Computed properties of Zr4PtAg (P4/mmm)

Zr4PtAg was built from Zr4AuAg (P4/mmm) by replacing Au by Pt.

How was it computed?
The geometry is from r2SCAN (our DFT code, 500 eV cutoff) under symmetry constraints. Values from the hybrid HSE06 (our DFT code) follow a separate relaxation.

Computing times, on virtual CPUs of a shared AMD EPYC server
Method | k-points | One run
r2SCAN (our DFT code) | 11×11×3 | 30 s on 1 CPU
LAK (VASP) | 11×11×3 | not given
rMS-RPBEl (VASP) | 11×11×3 | not given
HSE06 (our DFT code) | 9×9×3 | 26 s on 4 CPUs
One run is the wall time to compute the 6-atom cell from scratch, at fixed geometry with those k-points, plus any analysis of its bands, orbitals and charges, which differs between methods.

The plasma energy is the unscreened one, from the bands' slopes on the Fermi surface, which was sampled on a fine grid of its own, and not on the k-mesh. It is not the plasmon's energy, which is shifted by transitions between bands. Among metals that have been measured, Drude fits to optical data mostly come within 10% of such values for simple and noble metals. They are up to about 40% lower for transition metals and their compounds, and lower still for strongly correlated ones. The mean over directions is a root mean square. Spin-orbit coupling can matter with Pt: in tests on metals with 5d elements, it lowered the plasma energy by 5% typically and 17% at most. The product ρλ of resistivity and mean free path follows from the Fermi surface alone, which was sampled on a fine grid of its own, and not on the k-mesh. It assumes one mean free path λ for all electrons, and gives neither ρ nor λ by itself. The smaller it is, the less resistivity a thin film's or wire's surfaces add. As a guide to real films it is rough: among metals that have been measured, fits to resistivity against thickness match it for some, and are larger for most, at times tenfold. The mean over directions is a harmonic one, and can be far from the value in any one direction: here the values in the basal plane and along c differ by a factor of up to 2.5. Spin-orbit coupling can matter with Pt: in tests on W and Pt, it raised ρλ by 10 to 25%. HSE06 tends to make a metal's bands too wide and its moments too large, so a GGA is often nearer to measurement.

What does the calculation predict?
Property | r2SCAN | HSE06
Formation energy (eV/atom) | −0.443 | −0.462
Volume per atom (Å³) | 20.70 | 20.69
Drude plasma energy (mean over directions), in eV | 3.78 | n/a
Resistivity times mean free path, ρλ (mean over directions), in 10⁻¹⁶ Ω m² | 17.9 | n/a

It has no band gap in r2SCAN, and the states at the Fermi level are mainly Zr d. It has none in HSE06 either.

What is known of its stability?
At 0 K, PBEsol in our DFT code finds an imaginary vibration in a supercell of 192 atoms, which may only come from too few k-points, though HSE06 finds no imaginary vibration at the zone centre.

Where are the atoms?
{"space_group": "P4/mmm (No. 123)", "abc_angstrom": [3.332, 3.332, 11.184], "angles": [90, 90, 90], "sites": [["Zr", "2g", 0, 0, 0.3511], ["Zr", "2h", 0.5, 0.5, 0.1688], ["Ag", "1a", 0, 0, 0], ["Pt", "1d", 0.5, 0.5, 0.5]]}